Relaxed structures: Mg2Sn2As3

Biaxial strain was applied to Mg2Sn2As3 in the (10-10) plane. Positive strain is tensile. The atoms and the rest of the lattice relaxed, so that the only stress is the imposed one.

Mg2Sn2As3 (R3m), -1% biaxial strain in the (10-10) plane, relaxed in PBE:
{"group": "Cm", "cell": {"a": 7.076, "b": 4.015, "c": 11.917, "beta": 101.67}, "sites": [["As", "2a", 0.0715, 0, 0.2229], ["As", "2a", 0.4306, 0.5, 0.7856], ["As", "2a", 0.499, 0, 0.4966], ["Mg", "2a", 0.1362, 0.5, 0.891], ["Mg", "2a", 0.2886, 0.5, 0.373], ["Sn", "2a", 0.2144, 0, 0.6366], ["Sn", "2a", 0.3597, 0, 0.0943]]}

Mg2Sn2As3 (R3m), -2% biaxial strain in the (10-10) plane, relaxed in PBE:
{"group": "Cm", "cell": {"a": 7.128, "b": 3.975, "c": 11.804, "beta": 101.85}, "sites": [["As", "2a", 0.0709, 0, 0.2229], ["As", "2a", 0.431, 0.5, 0.7865], ["As", "2a", 0.4988, 0, 0.4961], ["Mg", "2a", 0.1394, 0.5, 0.8924], ["Mg", "2a", 0.2868, 0.5, 0.372], ["Sn", "2a", 0.2157, 0, 0.6369], ["Sn", "2a", 0.3575, 0, 0.0931]]}

Mg2Sn2As3 (R3m), -3% biaxial strain in the (10-10) plane, relaxed in PBE:
{"group": "Cm", "cell": {"a": 7.185, "b": 3.934, "c": 11.691, "beta": 102.01}, "sites": [["As", "2a", 0.0698, 0, 0.2229], ["As", "2a", 0.4313, 0.5, 0.7876], ["As", "2a", 0.499, 0, 0.4957], ["Mg", "2a", 0.1422, 0.5, 0.8936], ["Mg", "2a", 0.2854, 0.5, 0.371], ["Sn", "2a", 0.2171, 0, 0.6371], ["Sn", "2a", 0.3552, 0, 0.092]]}

Mg2Sn2As3 (R3m), -3% biaxial strain in the (10-10) plane, other dimensions held, relaxed in PBE:
{"group": "Cm", "cell": {"a": 7.025, "b": 3.934, "c": 11.672, "beta": 101.57}, "sites": [["As", "2a", 0.0728, 0, 0.2231], ["As", "2a", 0.4296, 0.5, 0.7866], ["As", "2a", 0.4986, 0, 0.4957], ["Mg", "2a", 0.1373, 0.5, 0.8962], ["Mg", "2a", 0.2874, 0.5, 0.37], ["Sn", "2a", 0.2144, 0, 0.6374], ["Sn", "2a", 0.3599, 0, 0.0909]]}
